Relaxed structures: CdCl2

Sheets with different numbers of (0001) layers were taken from layered CdCl2, stacked as in the bulk. Each sheet stands free in vacuum, and its atoms and in-plane lattice relaxed.

CdCl2 (R-3m), relaxed in rev-vdW-DF2 (Quantum ESPRESSO):
{"group": "R-3m", "cell": {"a": 3.866, "c": 17.545}, "sites": [["Cd", "3a", 0, 0, 0], ["Cl", "6c", 0, 0, 0.2509]]}

CdCl2 (R-3m), relaxed in LDA (SIESTA):
{"group": "R-3m", "cell": {"a": 3.766, "c": 16.701}, "sites": [["Cd", "3a", 0, 0, 0], ["Cl", "6c", 0, 0, 0.2474]]}

A sheet of CdCl2 (R-3m), 1 layer, relaxed in rev-vdW-DF2 (Quantum ESPRESSO):
3
Lattice="3.8553 0 0 -1.9277 3.3388 0 0 0 15.8968" pbc="T T F"
Cl 0 2.226 6.493
Cd 0 0 7.948
Cl 1.928 1.113 9.404

A sheet of CdCl2 (R-3m), 1 layer, relaxed in LDA (SIESTA):
3
Lattice="3.7414 0 0 -1.8707 3.2401 0 0 0 15.8968" pbc="T T F"
Cl 0 2.16 6.496
Cd 0 0 7.948
Cl 1.871 1.08 9.401

A sheet of CdCl2 (R-3m), 2 layers, relaxed in rev-vdW-DF2 (Quantum ESPRESSO):
6
Lattice="3.8585 0 0 -1.9292 3.3415 0 0 0 21.6977" pbc="T T F"
Cl 0 2.227 6.454
Cd -1.929 3.341 7.908
Cl 1.929 1.113 9.36
Cl 0 0 12.338
Cd 1.929 1.114 13.789
Cl 0 2.227 15.244

A sheet of CdCl2 (R-3m), 2 layers, relaxed in LDA (SIESTA):
6
Lattice="3.7531 0 0 -1.8765 3.2503 0 0 0 21.6977" pbc="T T F"
Cl 0 2.166 6.606
Cd -1.877 3.25 8.052
Cl 1.877 1.083 9.495
Cl -1.877 3.25 12.203
Cd 1.877 1.083 13.645
Cl 0 2.166 15.092

A sheet of CdCl2 (R-3m), 3 layers, relaxed in rev-vdW-DF2 (Quantum ESPRESSO):
9
Lattice="3.8597 0 0 -1.9299 3.3426 0 0 0 27.4985" pbc="T T F"
Cl 0 2.227 6.419
Cd 1.93 3.342 7.873
Cl 1.93 1.113 9.324
Cl 1.93 3.342 12.299
Cd 1.93 1.113 13.749
Cl 0 2.228 15.2
Cl 1.93 1.114 18.175
Cd 0 2.228 19.626
Cl -1.93 3.342 21.079

A sheet of CdCl2 (R-3m), 3 layers, relaxed in LDA (SIESTA):
9
Lattice="3.7565 0 0 -1.8782 3.2532 0 0 0 27.4985" pbc="T T F"
Cl 0 2.168 6.717
Cd 1.878 3.252 8.161
Cl 1.878 1.084 9.603
Cl 1.878 3.252 12.308
Cd 1.878 1.084 13.749
Cl 0 2.168 15.191
Cl 1.878 1.084 17.896
Cd 0 2.168 19.337
Cl 1.878 3.252 20.781
